Hexagonal Nb4C2SiGe from first principles

The starting structure is a calculated one from the Open Quantum Materials Database.

How was it computed?
r2SCAN: meta-GGA DFT (our DFT code), gave the structure
PBEsol: plane-wave DFT (our DFT code), relaxed for itself
PET-OMAD-S: machine-learned potential, relaxed for itself

Computing times, on virtual CPUs of a shared Intel Xeon server
Method | k-points | One run
r2SCAN (our DFT code) | 13×13×3 | 1.8 min on 1 CPU
r2SCAN (VASP) | 13×13×3 | not given
PBEsol (our DFT code) | 13×13×3 | 78 s on 1 CPU
r2SCAN+D3(BJ) (our DFT code) | 13×13×3 | 69 s on 1 CPU
HSE06 (our DFT code) | 12×12×3 | 3.8 min on 6 CPUs
HISS (our DFT code) | 12×12×3 | 2.3 min on 6 CPUs
PET-OMAD-S | n/a | under 1 s on 1 CPU
One run is the wall time to compute the 8-atom cell from scratch, at fixed geometry with those k-points, plus any analysis of its bands, orbitals and charges, which differs between methods.

The formation energy's elemental references include diamond-cubic C. The density of states is a broadened average over interpolated bands, and can be 20% or more from the value at the Fermi level itself.

What does the calculation predict?
Property | Method and value
Formation energy (eV/atom) | r2SCAN gives −0.632, PBEsol gives −0.643, PET-OMAD-S gives −0.632
Volume per atom (Å³) | r2SCAN gives 14.14, PBEsol gives 13.85, PET-OMAD-S gives 13.89
Bulk modulus (GPa) | PBEsol gives 212, PET-OMAD-S gives 189
Density of states at E_F (states/eV per atom) | r2SCAN gives 0.34, PBEsol gives 0.39
Shear modulus (GPa) | PBEsol gives 105, PET-OMAD-S gives 102
Debye temperature from elasticity (K) | PBEsol gives 520, PET-OMAD-S gives 510
Highest phonon at Γ (cm⁻¹) | PBEsol gives 626, PET-OMAD-S gives 614

It has no band gap in r2SCAN, and the states at the Fermi level are mainly Nb d. It has none in HSE06 or HISS either.

What is known of its stability?
At 0 K, PBEsol finds no imaginary vibration at the zone centre.

Where are the atoms?
The crystal is hexagonal (P-6m2). Its primitive cell in extended XYZ format, in Å:
8
Lattice="3.2474 0 0 -1.6237 2.8123 0 0 0 12.3898" pbc="T T T"
C 1.624 0.937 3.127
C 1.624 0.937 9.262
Si 0 1.875 6.195
Ge 0 0 0
Nb 0 0 4.318
Nb 0 0 8.072
Nb 0 1.875 1.962
Nb 0 1.875 10.428